Crystal record: NbW3S2Se6 (P-6m2)

This crystal was built from TaW3S2Se6 (P-6m2; itself made from WSe2 by substitution) by replacing Ta by Nb.

rev-vdW-DF2: plane-wave DFT (VASP), gave the structure
HSE06+D3(BJ): hybrid DFT (VASP), at the rev-vdW-DF2 geometry

Computing times, on virtual CPUs of a shared Intel Xeon server
Method | k-points | One run
rev-vdW-DF2 (VASP) | 12×12×2 | not given
r2SCAN+D3(BJ) (GPAW) | 12×12×2 | 4.4 min on 8 CPUs
v2-sregTM (VASP) | 12×12×2 | not given
HSE06+D3(BJ) (VASP) | 12×12×2 | not given
PBEsol+DMFT (w2dynamics) | 12×12×2 | not given
One run is the wall time to compute the 12-atom cell from scratch, at fixed geometry with those k-points, plus any analysis of its bands, orbitals and charges, which differs between methods. HSE06+D3(BJ) (VASP) takes its exact exchange from every second k-point along each axis. DMFT's k-points and times are for primitive cells, which can have fewer atoms, and one run covers its bands and all the iterations of its loop.

The formation energy's elemental references include the S8 molecule. HSE06+D3(BJ) tends to make a metal's bands too wide and its moments too large, so a GGA is often nearer to measurement. The density of states is a broadened average over interpolated bands, and can be 20% or more from the value at the Fermi level itself.

data_NbW3S2Se6
_symmetry_space_group_name_H-M 'P-6m2'
_symmetry_Int_Tables_number 187
_cell_length_a 3.301
_cell_length_b 3.301
_cell_length_c 25.765
_cell_angle_alpha 90
_cell_angle_beta 90
_cell_angle_gamma 120
loop_
_atom_site_label
_atom_site_fract_x
_atom_site_fract_y
_atom_site_fract_z
S1 0.6667 0.3333 0.3137
Se1 0.3333 0.6667 0.4325
Se2 0.6667 0.3333 0.1889
Se3 0.3333 0.6667 0.0655
Nb1 0.6667 0.3333 0.5
W1 0.3333 0.6667 0.2548
W2 0.6667 0.3333 0

Method | Formation energy (eV/atom) | Volume per atom (Å³) | Density of states within 0.4 eV of E_F (states/eV per atom)
rev-vdW-DF2 | −0.711 | 20.26 | 0.21
HSE06+D3(BJ) | n/a | n/a | 0.15

It has no band gap in rev-vdW-DF2, and the states at the Fermi level are mainly Nb d and Se p. It has none in HSE06+D3(BJ) either. The tight-binding model GFN1-xTB disagrees on the volume per atom, giving 18.15 Å³. Dynamical mean-field theory (PBEsol+DMFT in w2dynamics; U = 3 eV and J = 0.48 eV on Nb d; a static U of 3 eV on S p and 3 eV on Se p) describes the paramagnet at 600 K. Such results depend on U and J, and some true Mott insulators stay metals. The paramagnet is a Fermi liquid. It has a mass enhancement of 1.1 and no large unscreened d moment.